Relaxed structures: Cd5SSe4

In Cd5SSe4, one Cd atom in 15 (site 2 of 3) was replaced by Ga, Ag or Bi. All runs used one cell of 30 atoms, in which the atoms and the lattice relaxed.

Ga substituting for Cd (site 2 of 3) in Cd5SSe4 (I-4m2), 1 in 15, relaxed in r2SCAN:
30
Lattice="4.3042 4.3022 0 4.2945 -8.5947 0 2.1521 2.1511 -15.1752" pbc="T T T"
Cd 4.3 0.027 -15.165
Cd 8.603 -0.018 -15.165
Cd 4.304 4.302 -15.147
Se 6.451 0.005 -13.613
Se 6.448 -4.424 -13.526
Se 6.455 4.434 -13.526
Cd 6.46 -2.155 -12.075
Ga 2.152 2.151 -12.076
Cd 6.442 2.165 -12.075
Se 8.73 -2.144 -10.632
Se 4.173 2.154 -10.632
Se 4.299 -2.146 -10.543
Cd 4.319 -4.298 -8.992
Cd 4.28 0.006 -8.992
Cd 4.304 4.302 -9.006
S 6.463 -4.291 -7.606
S 2.136 -0.002 -7.606
S 6.451 0.005 -7.635
Cd 6.448 -2.133 -6.201
Cd 6.455 2.143 -6.201
Cd 2.152 2.151 -6.189
Se 4.291 -6.44 -4.645
Se 4.299 -2.146 -4.648
Se 4.308 2.148 -4.645
Cd 4.284 -4.292 -3.092
Cd 4.314 -0.001 -3.092
Cd 4.304 4.302 -3.099
Se 6.442 -4.311 -1.534
Se 2.156 0.018 -1.534
Se 6.451 0.005 -1.503

Ga substituting for Cd (site 2 of 3) in Cd5SSe4 (I-4m2), 1 in 15, relaxed in PBEsol (doubtful: it relaxed to a cell whose proportions differ from the given one's by over 8%):
30
Lattice="4.2672 4.265 0 4.2569 -8.5196 0 2.1336 2.1325 -15.0533" pbc="T T T"
Cd 4.265 0.029 -15.045
Cd 8.526 -0.019 -15.045
Cd 4.267 4.265 -15.027
Se 6.396 0.005 -13.504
Se 6.39 -4.376 -13.425
Se 6.401 4.386 -13.425
Cd 6.404 -2.135 -11.977
Ga 2.134 2.132 -11.978
Cd 6.388 2.146 -11.977
Se 4.262 -2.127 -10.458
Se 8.644 -2.124 -10.538
Se 4.147 2.134 -10.538
Cd 4.282 -4.258 -8.916
Cd 4.242 0.004 -8.916
Cd 4.267 4.265 -8.929
S 6.396 0.005 -7.574
S 6.407 -4.253 -7.543
S 2.117 -0.002 -7.543
Cd 6.392 -2.114 -6.152
Cd 6.4 2.124 -6.152
Cd 2.134 2.132 -6.14
Se 4.253 -6.384 -4.608
Se 4.262 -2.127 -4.61
Se 4.272 2.129 -4.608
Cd 4.246 -4.254 -3.068
Cd 4.279 0 -3.068
Cd 4.267 4.265 -3.075
Se 6.386 -4.273 -1.524
Se 2.138 0.019 -1.524
Se 6.396 0.005 -1.491

Ag substituting for Cd (site 2 of 3) in Cd5SSe4 (I-4m2), 1 in 15, relaxed in r2SCAN:
30
Lattice="4.279 4.2767 0 4.2598 -8.5342 0 2.1395 2.1384 -15.3165" pbc="T T T"
Cd 4.258 0.001 -15.294
Cd 8.56 0.018 -15.294
Cd 4.279 4.277 -15.308
Se 6.412 -4.288 -13.749
Se 6.409 0.01 -13.737
Se 6.406 4.307 -13.749
Cd 6.44 -2.16 -12.184
Ag 2.14 2.138 -12.194
Cd 6.378 2.179 -12.184
Se 4.269 -2.129 -10.644
Se 8.573 -2.131 -10.638
Se 4.245 2.15 -10.638
Cd 4.261 -4.281 -9.087
Cd 4.278 0.023 -9.087
Cd 4.279 4.277 -9.08
S 6.396 -4.261 -7.661
S 2.143 0.003 -7.661
S 6.409 0.01 -7.659
Cd 6.405 -2.128 -6.253
Cd 2.14 2.138 -6.254
Cd 6.412 2.147 -6.253
Se 4.263 -6.4 -4.687
Se 4.269 -2.129 -4.688
Se 4.276 2.142 -4.687
Cd 4.267 -4.264 -3.126
Cd 4.272 0.006 -3.126
Cd 4.279 4.277 -3.121
Se 6.4 -4.253 -1.56
Se 2.138 -0.005 -1.56
Se 6.409 0.01 -1.559

Ag substituting for Cd (site 2 of 3) in Cd5SSe4 (I-4m2), 1 in 15, relaxed in PBEsol (doubtful: it relaxed to a cell whose proportions differ from the given one's by over 8%):
30
Lattice="4.2396 4.2366 0 4.2266 -8.46 0 2.1198 2.1183 -15.1725" pbc="T T T"
Cd 4.24 4.237 -15.154
Cd 4.216 -0.002 -15.148
Cd 8.49 0.015 -15.148
Se 6.358 -4.265 -13.606
Se 6.353 0.007 -13.609
Se 6.348 4.278 -13.606
Cd 6.383 -2.141 -12.07
Ag 2.12 2.118 -12.077
Cd 6.323 2.155 -12.07
Se 8.511 -2.116 -10.55
Se 4.195 2.129 -10.55
Se 4.233 -2.112 -10.543
Cd 4.225 -4.248 -9.003
Cd 4.241 0.024 -9.003
Cd 4.24 4.237 -8.999
S 6.343 -4.225 -7.593
S 2.123 0.002 -7.593
S 6.353 0.007 -7.59
Cd 6.351 -2.112 -6.198
Cd 2.12 2.118 -6.199
Cd 6.355 2.125 -6.198
Se 4.229 -6.345 -4.644
Se 4.233 -2.112 -4.645
Se 4.238 2.122 -4.644
Cd 4.233 -4.227 -3.096
Cd 4.233 0.004 -3.096
Cd 4.24 4.237 -3.09
Se 6.347 -4.22 -1.541
Se 2.12 -0.004 -1.541
Se 6.353 0.007 -1.545

Bi substituting for Cd (site 2 of 3) in Cd5SSe4 (I-4m2), 1 in 15, relaxed in r2SCAN:
30
Lattice="4.2854 4.3248 0 4.2907 -8.655 0 2.1427 2.1624 -15.4696" pbc="T T T"
Se 6.442 -4.024 -14.078
Se 6.42 4.019 -14.078
Se 6.431 -0.003 -13.835
Bi 2.143 2.162 -12.712
Cd 6.485 -2.101 -12.185
Cd 6.376 2.096 -12.185
Se 4.288 -2.165 -10.687
Se 8.6 -2.173 -10.595
Se 4.261 2.168 -10.595
Cd 4.289 -4.308 -9.084
Cd 4.287 -0.022 -9.084
Cd 4.285 4.325 -9.034
S 6.42 -4.314 -7.662
S 2.156 -0.016 -7.662
S 6.431 -0.003 -7.679
Cd 6.439 -2.152 -6.272
Cd 6.423 2.146 -6.272
Cd 2.143 2.162 -6.303
Se 4.305 -6.489 -4.721
Se 4.288 -2.165 -4.717
Se 4.271 2.159 -4.721
Cd 4.311 -4.332 -3.185
Cd 4.265 0.002 -3.185
Cd 4.285 4.325 -3.201
Se 6.453 -4.273 -1.601
Se 2.123 -0.057 -1.601
Se 6.431 -0.003 -1.645
Cd 2.143 2.162 -0.171
Cd 2.232 -2.218 -0.044
Cd 6.344 -2.112 -0.044

Bi substituting for Cd (site 2 of 3) in Cd5SSe4 (I-4m2), 1 in 15, relaxed in PBEsol (doubtful: it relaxed to a cell whose proportions differ from the given one's by over 8%):
30
Lattice="4.2625 4.2926 0 4.2689 -8.5916 0 2.1313 2.1463 -15.3042" pbc="T T T"
Se 6.404 -4.026 -13.914
Se 6.39 4.02 -13.914
Se 6.397 -0.003 -13.706
Bi 2.131 2.146 -12.473
Cd 6.419 -2.086 -12.082
Cd 6.375 2.08 -12.082
Se 4.266 -2.149 -10.571
Se 8.521 -2.156 -10.494
Se 4.273 2.15 -10.494
Cd 4.267 -4.272 -8.979
Cd 4.265 -0.027 -8.979
Cd 4.263 4.293 -8.931
S 6.389 -4.287 -7.589
S 2.143 -0.012 -7.589
S 6.397 -0.003 -7.604
Cd 6.405 -2.138 -6.209
Cd 2.131 2.146 -6.231
Cd 6.389 2.131 -6.209
Se 4.279 -6.443 -4.673
Se 4.266 -2.149 -4.672
Se 4.252 2.144 -4.673
Cd 4.282 -4.3 -3.153
Cd 4.25 0.001 -3.153
Cd 4.263 4.293 -3.166
Se 6.414 -4.253 -1.589
Se 2.117 -0.046 -1.589
Se 6.397 -0.003 -1.619
Cd 2.131 2.146 -0.162
Cd 2.213 -2.188 -0.055
Cd 6.318 -2.111 -0.055

Bi substituting for Cd (site 2 of 3) in Cd5SSe4 (I-4m2), 1 in 15, relaxed in r2SCAN+rVV10:
30
Lattice="4.2555 4.3029 0 4.2619 -8.6123 0 2.1277 2.1515 -15.3889" pbc="T T T"
Se 6.401 -3.975 -14.009
Se 6.372 3.968 -14.009
Se 6.386 -0.003 -13.746
Bi 2.128 2.151 -12.683
Cd 6.456 -2.092 -12.107
Cd 6.317 2.086 -12.107
Se 4.259 -2.155 -10.632
Se 8.571 -2.163 -10.541
Se 4.202 2.157 -10.541
Cd 4.263 -4.284 -9.04
Cd 4.254 -0.026 -9.04
Cd 4.255 4.303 -8.988
S 6.377 -4.288 -7.62
S 2.141 -0.021 -7.62
S 6.386 -0.003 -7.644
Cd 2.128 2.151 -6.28
Cd 6.394 -2.136 -6.238
Cd 6.379 2.13 -6.238
Se 4.28 -6.455 -4.697
Se 4.259 -2.155 -4.688
Se 4.237 2.145 -4.697
Cd 4.289 -4.312 -3.165
Cd 4.228 0.002 -3.165
Cd 4.255 4.303 -3.192
Se 6.416 -4.244 -1.588
Se 2.101 -0.065 -1.588
Se 6.386 -0.003 -1.64
Cd 2.128 2.151 -0.177
Cd 2.224 -2.215 -0.035
Cd 6.294 -2.095 -0.035
